Relaxed structures: Hf6GaBi2

One point defect at a time was put into Hf6GaBi2: Bi vacancy; O interstitial. The perfect cell has 27 atoms. Its lattice was held, and the atoms relaxed.

A neutral Bi vacancy in Hf6GaBi2 (P-62m), 27-atom cell, relaxed in r2SCAN:
{"group": "R3", "cell": {"a": 13.154, "c": 11.862}, "sites": [["Bi", "3a", 0, 0, 0.4992], ["Bi", "3a", 0, 0, 0.8349], ["Bi", "9b", 0.0021, 0.6667, 0.5002], ["Ga", "9b", 0.0018, 0.3386, 0.6664], ["Hf", "9b", 0.0694, 0.8681, 0.9999], ["Hf", "9b", 0.0711, 0.8698, 0.3336], ["Hf", "9b", 0.0743, 0.8694, 0.6669], ["Hf", "9b", 0.1564, 0.4128, 0.4978], ["Hf", "9b", 0.1584, 0.411, 0.1688], ["Hf", "9b", 0.1678, 0.4278, 0.8328]]}

A neutral Bi vacancy in Hf6GaBi2 (P-62m), 27-atom cell, relaxed in PBEsol:
{"group": "R3", "cell": {"a": 13.104, "c": 11.673}, "sites": [["Bi", "3a", 0, 0, 0.1673], ["Bi", "3a", 0, 0, 0.8335], ["Bi", "9b", 0.0005, 0.6687, 0.1669], ["Ga", "9b", 0.0025, 0.3399, 0.9996], ["Hf", "9b", 0.0692, 0.8685, 0.3327], ["Hf", "9b", 0.0711, 0.8701, 0.6676], ["Hf", "9b", 0.0752, 0.8695, 0.0002], ["Hf", "9b", 0.1576, 0.4132, 0.8303], ["Hf", "9b", 0.1593, 0.4115, 0.5027], ["Hf", "9b", 0.1704, 0.4312, 0.1662]]}

A neutral O interstitial in Hf6GaBi2 (P-62m), 27-atom cell, relaxed in r2SCAN:
28
Lattice="-3.7972 6.577 3.9541 -3.7972 -6.577 3.9541 7.5945 0 3.9541" pbc="T T T"
Hf -0.925 -1.552 1.897
Hf 1.835 0.011 2.028
Hf -0.904 1.55 1.968
Hf -2.256 -3.979 3.934
Hf -2.956 -0.003 3.937
Ga -0.005 -0.027 3.939
Hf -2.246 3.988 3.905
Ga -3.64 -6.46 3.957
Hf 1.508 -2.578 3.96
Hf 4.64 0.018 3.969
Hf 1.488 2.553 3.959
Bi -0.092 4.351 5.819
Bi 0.009 -4.373 5.931
Bi -3.782 -2.203 5.915
Hf -0.91 -1.566 5.92
Hf 1.786 0.004 5.93
Hf -0.886 1.531 5.943
Bi -3.773 2.215 5.91
Bi 3.783 2.199 5.946
Hf 2.868 5.026 6.029
Bi 3.679 -2.223 6.061
Hf 1.445 -2.578 7.941
Ga -0.016 -0.052 7.923
Hf -2.966 0.001 7.91
Hf 1.47 2.565 7.911
O 1.867 4.741 7.923
Hf 1.831 0.004 9.838
Hf -0.894 1.538 9.883

A neutral O interstitial in Hf6GaBi2 (P-62m), 27-atom cell, relaxed in PBEsol:
28
Lattice="-3.7828 6.552 3.8909 -3.7828 -6.552 3.8909 7.5656 0 3.8909" pbc="T T T"
Hf -0.927 -1.563 1.871
Hf -0.908 1.554 1.938
Hf 1.843 0.016 1.993
Hf -2.248 3.975 3.84
Ga -3.641 -6.446 3.894
Hf -2.249 -3.967 3.874
Hf 1.504 -2.565 3.896
Hf -2.944 -0.003 3.878
Ga -0.005 -0.03 3.875
Hf 4.609 0.017 3.903
Hf 1.484 2.543 3.893
Bi -0.089 4.336 5.724
Bi 0.014 -4.355 5.835
Bi -3.766 -2.195 5.822
Hf -0.911 -1.571 5.83
Hf 1.795 0.006 5.833
Hf -0.886 1.538 5.845
Bi -3.755 2.204 5.82
Bi 3.769 2.187 5.85
Hf 2.852 4.991 5.924
Bi 3.672 -2.212 5.963
Hf 1.442 -2.565 7.818
Hf -2.951 0.001 7.783
Ga -0.01 -0.045 7.796
Hf 1.471 2.559 7.786
O 1.838 4.722 7.793
Hf 1.84 0.007 9.685
Hf -0.895 1.546 9.726
